Crystal record: Ca5Ga2P4 (Cmce)

Ca5Ga2P4 was built from Ca5Ga2N4 (Cmce) by replacing N by P.

The geometry is from r2SCAN (VASP, 520 eV cutoff) under symmetry constraints. Values from PBEsol (VASP) and the machine-learned potential PET-OMat-S follow a separate relaxation.

Computing times, on virtual CPUs of a shared Intel Xeon server
Method | k-points | One run
r2SCAN (VASP) | 6×6×2 | 6.3 min on 16 CPUs
PBEsol (VASP) | 6×6×2 | 3.4 min on 12 CPUs
HSE06 (VASP) | 6×6×2 | 1.7 h on 16 CPUs
PET-OMat-S | n/a | under 1 s on 1 CPU
One run is the wall time to compute the 22-atom cell from scratch, at fixed geometry with those k-points, plus any analysis of its bands, orbitals and charges, which differs between methods. HSE06 (VASP) takes its exact exchange from every second k-point along each axis.

The formation energy's elemental references include orthorhombic P. The density of states is a broadened average over interpolated bands, and can be 20% or more from the value at the Fermi level itself.

Formation energy (eV/atom): r2SCAN gives −0.977, PBEsol gives −0.842, PET-OMat-S gives −0.864
Volume per atom (Å³): r2SCAN gives 27.24, PBEsol gives 26.23, PET-OMat-S gives 27.49
Density of states within 0.4 eV of E_F (states/eV per atom): r2SCAN gives 0.16, PBEsol gives 0.20

It has no band gap in r2SCAN, and the states at the Fermi level are mainly Ga p, P p and Ca d.

At 0 K, PET-OMat-S finds it unstable, with imaginary vibration at the zone centre (down to 25i cm⁻¹).

data_Ca5Ga2P4
_symmetry_space_group_name_H-M 'Cmce'
_symmetry_Int_Tables_number 64
_cell_length_a 5.623
_cell_length_b 13.032
_cell_length_c 16.357
_cell_angle_alpha 90
_cell_angle_beta 90
_cell_angle_gamma 90
loop_
_atom_site_label
_atom_site_fract_x
_atom_site_fract_y
_atom_site_fract_z
P1 0 0.4234 0.3422
P2 0 0.1953 0.082
Ca1 0 0 0
Ca2 0 0.3855 0.1744
Ca3 0 0.2282 0.4128
Ga1 0 0.1011 0.211